Crystal record: Zr2W3Cr (R-3m)

This crystal was derived from Zr2V3Cr (R-3m) by replacing V by W.

r2SCAN: meta-GGA DFT (VASP), gave the structure
HSE06: hybrid DFT (VASP), at the r2SCAN geometry
PBEsol: plane-wave DFT (Quantum ESPRESSO), relaxed for itself
PET-OMat-S: machine-learned potential, relaxed for itself

Computing times, on virtual CPUs of a shared Intel Xeon server
Method | k-points | One run
r2SCAN (VASP) | 8×8×8 | not given
r2SCAN (GPAW) | 8×8×8 | 2.5 min on 8 CPUs
PBEsol (Quantum ESPRESSO) | 8×8×8 | not given
LAK (VASP) | 8×8×8 | not given
OFR2 (VASP) | 8×8×8 | not given
HSE06 (VASP) | 6×6×6 | not given
PET-OMat-S | n/a | under 1 s on 1 CPU
One run is the wall time to compute the 6-atom cell from scratch, at fixed geometry with those k-points, plus any analysis of its bands, orbitals and charges, which differs between methods. HSE06 (VASP) takes its exact exchange from every second k-point along each axis.

The properties listed below are for a state with no moment on Cr. HSE06 tends to make a metal's bands too wide and its moments too large, so a GGA is often nearer to measurement. The density of states is a broadened average over interpolated bands, and can be 20% or more from the value at the Fermi level itself.

Method | Formation energy (eV/atom) | Volume per atom (Å³) | Bulk modulus (GPa) | Density of states at E_F (states/eV per atom)
r2SCAN | −0.050 | 17.65 | n/a | 0.46
HSE06 | n/a | n/a | n/a | 0.33
PBEsol | −0.098 | 17.25 | n/a | 0.51
PET-OMat-S | −0.097 | 17.83 | 196 | n/a

It has no band gap in r2SCAN, and the states at the Fermi level are mainly W d and Cr d. It has none in HSE06 either.

At 0 K, PET-OMat-S finds no imaginary vibration in a supercell of 48 atoms.

The crystal is trigonal (R-3m). Its primitive cell in extended XYZ format, in Å:
6
Lattice="2.6827 1.5489 4.2468 -2.6827 1.5489 4.2468 0 -3.0977 4.2468" pbc="T T T"
W 0 -1.549 2.123
W 1.341 0.774 2.123
W -1.341 0.774 2.123
Cr 0 0 0
Zr 0 0 4.771
Zr 0 0 7.97